Relaxed structures: MnRuPt3Ni3

Biaxial strain was applied to MnRuPt3Ni3 in the (001) plane. Positive strain is tensile. Indices refer to the conventional cell of the ordered crystal (P4mm). The atoms and the rest of the lattice relaxed, so that the only stress is the imposed one.

MnRuPt3Ni3 (P4mm), spin-polarized, relaxed in PBE (VASP):
{"group": "P4mm", "cell": {"a": 3.836, "c": 7.347}, "sites": [["Mn", "1a", 0, 0, 0.0163], ["Ni", "1b", 0.5, 0.5, 0.015], ["Ni", "2c", 0, 0.5, 0.2435], ["Pt", "1b", 0.5, 0.5, 0.4799], ["Pt", "2c", 0, 0.5, 0.7601], ["Ru", "1a", 0, 0, 0.4816]]}

MnRuPt3Ni3 (P4mm), +1% biaxial strain in the (001) plane, spin-polarized, relaxed in PBE (VASP):
{"group": "P4mm", "cell": {"a": 3.874, "c": 7.257}, "sites": [["Mn", "1a", 0, 0, 0.0165], ["Ni", "1b", 0.5, 0.5, 0.0155], ["Ni", "2c", 0, 0.5, 0.2434], ["Pt", "1b", 0.5, 0.5, 0.4795], ["Pt", "2c", 0, 0.5, 0.7605], ["Ru", "1a", 0, 0, 0.4807]]}

MnRuPt3Ni3 (P4mm), +2% biaxial strain in the (001) plane, spin-polarized, relaxed in PBE (VASP):
{"group": "P4mm", "cell": {"a": 3.913, "c": 7.165}, "sites": [["Mn", "1a", 0, 0, 0.0167], ["Ni", "1b", 0.5, 0.5, 0.0161], ["Ni", "2c", 0, 0.5, 0.2432], ["Pt", "1b", 0.5, 0.5, 0.4791], ["Pt", "2c", 0, 0.5, 0.761], ["Ru", "1a", 0, 0, 0.4797]]}

MnRuPt3Ni3 (P4mm), +3% biaxial strain in the (001) plane, spin-polarized, relaxed in PBE (VASP):
{"group": "P4mm", "cell": {"a": 3.951, "c": 7.069}, "sites": [["Mn", "1a", 0, 0, 0.0169], ["Ni", "1b", 0.5, 0.5, 0.0167], ["Ni", "2c", 0, 0.5, 0.243], ["Pt", "1b", 0.5, 0.5, 0.4785], ["Pt", "2c", 0, 0.5, 0.7616], ["Ru", "1a", 0, 0, 0.4786]]}

MnRuPt3Ni3 (P4mm), +3% biaxial strain in the (001) plane, other dimensions held, spin-polarized, relaxed in PBE (VASP):
{"group": "P4mm", "cell": {"a": 3.951, "c": 7.347}, "sites": [["Mn", "1a", 0, 0, 0.0145], ["Ni", "1b", 0.5, 0.5, 0.0139], ["Ni", "2c", 0, 0.5, 0.2459], ["Pt", "1b", 0.5, 0.5, 0.4806], ["Pt", "2c", 0, 0.5, 0.7598], ["Ru", "1a", 0, 0, 0.4795]]}
